Relaxed structures: Re

One point defect at a time was put into pure Re: Re vacancy; Re interstitial; H interstitial. The perfect cell has 48 atoms. Its lattice was held, and the atoms relaxed.

A neutral Re vacancy in Re (P63/mmc), 48-atom cell, relaxed in r2SCAN:
{"group": "P-62m", "cell": {"a": 9.555, "c": 8.923}, "sites": [["Re", "1a", 0, 0, 0], ["Re", "2c", "1/3", "2/3", 0], ["Re", "2d", "1/3", "2/3", 0.5], ["Re", "3f", 0, 0.5017, 0], ["Re", "3g", 0, 0.501, 0.5], ["Re", "6i", 0, 0.1635, 0.2544], ["Re", "6i", 0, 0.6669, 0.2506], ["Re", "6j", 0.1652, 0.3316, 0], ["Re", "6k", 0.1623, 0.3324, 0.5], ["Re", "12l", 0.1666, 0.4999, 0.2492]]}

A neutral Re vacancy in Re (P63/mmc), 48-atom cell, relaxed in PBEsol:
{"group": "P-62m", "cell": {"a": 9.53, "c": 8.883}, "sites": [["Re", "1b", 0, 0, 0.5], ["Re", "2c", "1/3", "2/3", 0], ["Re", "2d", "1/3", "2/3", 0.5], ["Re", "3f", 0, 0.499, 0], ["Re", "3g", 0, 0.4984, 0.5], ["Re", "6i", 0, 0.333, 0.2494], ["Re", "6i", 0, 0.8362, 0.2463], ["Re", "6j", 0.1626, 0.8303, 0], ["Re", "6k", 0.1653, 0.8335, 0.5], ["Re", "12l", 0.1665, 0.6666, 0.2506]]}

A neutral Re interstitial in Re (P63/mmc), 48-atom cell, relaxed in r2SCAN:
49
Lattice="0 0 8.9232 0 9.5552 0 -8.2751 4.7776 0" pbc="T T T"
Re -4.873 6.742 0.528
Re -0.152 1.582 1.054
Re -2.819 1.705 1.089
Re -1.37 8.764 1.142
Re -8.208 11.039 1.089
Re -6.981 13.41 1.054
Re -1.373 3.964 1.18
Re -4.176 4.096 1.179
Re -2.548 6.358 1.205
Re -6.816 8.669 1.179
Re -4.043 8.948 1.205
Re -5.528 11.162 1.18
Re -6.22 5.964 2.254
Re -2.793 3.186 3.327
Re -5.625 3.259 3.328
Re -8.265 7.832 3.328
Re -0.123 7.758 3.302
Re -6.913 10.321 3.327
Re -1.618 10.348 3.302
Re -1.347 5.444 3.418
Re -2.796 7.941 3.365
Re -4.233 10.444 3.418
Re -4.013 5.568 3.453
Re -5.46 8.073 3.453
Re -7.569 5.186 3.979
Re -4.179 3.934 5.502
Re -5.578 6.335 5.523
Re -6.957 8.747 5.502
Re -1.434 3.984 5.586
Re -0.014 6.329 5.618
Re -2.736 6.415 5.598
Re -4.088 8.756 5.598
Re -1.388 8.754 5.572
Re -5.542 11.099 5.586
Re -2.801 11.156 5.618
Re -0.117 1.709 5.855
Re -6.854 13.377 5.855
Re -4.049 5.441 7.575
Re -5.587 8.106 7.575
Re -2.732 3.166 7.844
Re -1.365 5.549 7.812
Re -0.078 7.95 7.832
Re -1.429 10.291 7.832
Re -6.899 10.383 7.844
Re -4.151 10.376 7.812
Re -5.484 3.181 7.928
Re -6.862 5.593 7.906
Re -8.262 7.993 7.928
Re -2.778 7.952 7.859

A neutral Re interstitial in Re (P63/mmc), 48-atom cell, relaxed in PBEsol:
49
Lattice="0 0 8.8834 0 9.5295 0 -8.2528 4.7648 0" pbc="T T T"
Re -4.867 6.719 0.526
Re -0.151 1.575 1.055
Re -2.811 1.694 1.09
Re -1.374 8.736 1.135
Re -8.191 11.013 1.09
Re -6.964 13.376 1.055
Re -1.371 3.951 1.17
Re -4.165 4.079 1.168
Re -2.549 6.335 1.198
Re -6.803 8.648 1.168
Re -4.041 8.92 1.198
Re -5.517 11.132 1.17
Re -6.203 5.948 2.245
Re -5.604 3.248 3.318
Re -2.784 3.18 3.318
Re -0.114 7.741 3.289
Re -8.242 7.817 3.318
Re -6.891 10.294 3.318
Re -1.606 10.325 3.289
Re -1.343 5.437 3.397
Re -4.002 5.555 3.432
Re -2.781 7.924 3.352
Re -5.443 8.051 3.432
Re -4.216 10.413 3.397
Re -7.541 5.176 3.962
Re -4.163 3.925 5.483
Re -5.562 6.318 5.499
Re -6.935 8.726 5.483
Re -1.381 8.732 5.548
Re -1.425 3.974 5.566
Re -0.012 6.316 5.589
Re -2.727 6.394 5.57
Re -4.079 8.735 5.57
Re -5.523 11.073 5.566
Re -2.789 11.126 5.589
Re -0.115 1.705 5.825
Re -6.833 13.342 5.825
Re -4.041 5.426 7.545
Re -5.574 8.082 7.545
Re -2.73 3.157 7.804
Re -1.366 5.535 7.782
Re -2.773 7.928 7.822
Re -0.075 7.925 7.801
Re -4.143 10.344 7.782
Re -1.427 10.267 7.801
Re -6.884 10.352 7.804
Re -5.472 3.17 7.888
Re -6.846 5.577 7.869
Re -8.244 7.97 7.888

A neutral H interstitial in Re (P63/mmc), 48-atom cell, relaxed in r2SCAN:
{"group": "P-31m", "cell": {"a": 9.555, "c": 8.923}, "sites": [["H", "1b", 0, 0, 0.5], ["Re", "6k", 0, 0.1672, 0.8722], ["Re", "6k", 0, 0.1701, 0.37], ["Re", "6k", 0, 0.3331, 0.1273], ["Re", "6k", 0, 0.3332, 0.6279], ["Re", "12l", 0.1667, 0.5005, 0.8726], ["Re", "12l", 0.1668, 0.501, 0.373]]}

A neutral H interstitial in Re (P63/mmc), 48-atom cell, relaxed in PBEsol:
{"group": "P-31m", "cell": {"a": 9.53, "c": 8.883}, "sites": [["H", "1b", 0, 0, 0.5], ["Re", "6k", 0, 0.1672, 0.8736], ["Re", "6k", 0, 0.1702, 0.3713], ["Re", "6k", 0, 0.3331, 0.6262], ["Re", "6k", 0, 0.3331, 0.1256], ["Re", "12l", 0.1668, 0.501, 0.3744], ["Re", "12l", 0.1668, 0.5005, 0.8742]]}
